Ho3Co3Ge4 (I-43d)

The starting structure is that of Y3Au3Sb4 (I-43d), with Y replaced by Ho, Au replaced by Co, and Sb replaced by Ge.

VASP relaxed the atoms and the lattice in PBE, with PBE PAW potentials (Co, Ge_d, Ho_3), a 520 eV cutoff, Gaussian smearing of 0.1 eV and 4×4×4 k-points along the computed cell's own vectors. The spins are collinear and spin–orbit coupling is left out, so no moment has an orbital part. An atom's moment is the part within a sphere round it, so the atoms' moments needn't add up to the cell's.

Computing times, on virtual CPUs of a shared server
Method | k-points | Work | Runs | Total CPU time
PBE (VASP) | 4×4×4 | 1 cell of 20 atoms, relaxed | 4 | 4.1 h
A total includes any relaxation, mostly from another method's geometry, and further runs for band edges, spin states, other properties or references, whose cells and meshes can differ.

The 4f electrons of Ho are frozen in the core, as in Ho³⁺, so no computed moment includes theirs. By Hund's rules the free ion has 10 μB, from spin and orbit together, and a crystal's field can lower that. The PBE formation energy is against the pure elements, each relaxed by the same method, and has no fitted corrections. In a test on known compounds, such values lay typically 0.05 eV per atom from measured enthalpies, and over 0.18 in one case of ten. It doesn't show whether the crystal is stable against other compounds.

The crystal is cubic, I-43d (No. 220), with a = 9.017 Å. These and the sites are of the conventional cell, and the computed one has 20 atoms.

Element | Site | Position | Spin moment in PBE, without the 4f electrons of Ho (μB)
Co | 12a | 0, 1/4, 0.3750 | 0.00
Ge | 16c | 0.1810, 0.1810, 0.1810 | 0.00
Ho | 12b | 0, 1/4, 0.8750 | 0.00

Property | Method and value
Net spin moment of the 20-atom cell, without the 4f electrons of Ho | PBE gives 0.00 μB
Formation energy | PBE gives −0.478 eV/atom
Volume | PBE gives 18.33 Å³ per atom

In PBE the state given has no atom with a moment of 0.1 μB or more, and no gap or one of under 0.1 eV. Its spins started with sizes of 2.5 μB on Co. The crystal was first relaxed from a start with parallel spins, and two other patterns of signs were then tried at that geometry. Both ended with much the same moments as the first. An order that wasn't tried may lie lower. The relaxation kept the symmetry of the atoms and their starting spins. Any distortions of under 0.02 Å were then averaged out.